CuBiTiS4 (Imma)

CuBiTiS4 was derived from CuBiHfS4 (Imma) by replacing Hf by Ti.

Method
The geometry is from r2SCAN (500 eV cutoff) under symmetry constraints. Values from PBEsol and the machine-learned potential PET-OMat-S follow a separate relaxation.

Computing times, on virtual CPUs of a shared Intel Xeon server
Method | k-points | One run
r2SCAN | 6×6×6 | 3.1 min on 2 CPUs
PBEsol | 6×6×6 | 3.6 min on 1 CPU
r2SCAN+rVV10 | 6×6×6 | 2.9 min on 2 CPUs
HSE06 | 6×6×6 | 2.6 min on 12 CPUs
PET-OMat-S | n/a | under 1 s on 1 CPU
PBEsol+DMFT (w2dynamics) | 6×6×6 | not given
One run is the wall time to compute the 14-atom cell from scratch, at fixed geometry with those k-points, plus any analysis of its bands, orbitals and charges, which differs between methods. DMFT's k-points and times are for primitive cells, which can have fewer atoms, and one run covers its bands and all the iterations of its loop.

The formation energy's elemental references include the S8 molecule. The density of states is a broadened average over interpolated bands, and can be 20% or more from the value at the Fermi level itself.

Structure
The crystal is orthorhombic (Imma). Its primitive cell in extended XYZ format, in Å:
14
Lattice="-3.6457 3.7426 5.3497 3.6457 -3.7426 5.3497 3.6457 3.7426 -5.3497" pbc="T T T"
S 0 3.887 2.741
S 3.646 -0.144 2.609
S 3.646 3.599 -2.609
S 0 0.144 7.959
S 5.318 1.871 -0.247
S -1.672 1.871 5.597
S 1.974 1.871 -0.247
S 1.672 1.871 5.597
Cu 3.646 1.871 1.335
Cu 0 1.871 4.015
Ti 1.823 -1.871 2.675
Ti 1.823 1.871 -2.675
Bi 0 3.743 0
Bi 0 0 0

Stability
At 0 K, r2SCAN finds no imaginary vibration at the zone centre, though PET-OMat-S finds it unstable, with imaginary vibration at the zone centre (down to 48i cm⁻¹).

Properties
Formation energy (eV/atom): r2SCAN gives −0.847, PBEsol gives −0.752, PET-OMat-S gives −0.689
Volume per atom (Å³): r2SCAN gives 20.86, PBEsol gives 20.15, PET-OMat-S gives 21.17
Bulk modulus (GPa): PBEsol gives 79, PET-OMat-S gives 66
Density of states within 0.4 eV of E_F (states/eV per atom): r2SCAN gives 0.14, PBEsol gives 0.19

It has no band gap in r2SCAN, and the states at the Fermi level are mainly Ti d and S p. Dynamical mean-field theory (PBEsol+DMFT in w2dynamics; U = 3.7 eV and J = 0.57 eV on Ti d; a static U of 3 eV on S p) describes the paramagnet at 600 K. Such results depend on U and J, and some true Mott insulators stay metals. The paramagnet is a Fermi liquid. It has a mass enhancement of 1.1 and no large unscreened d moment.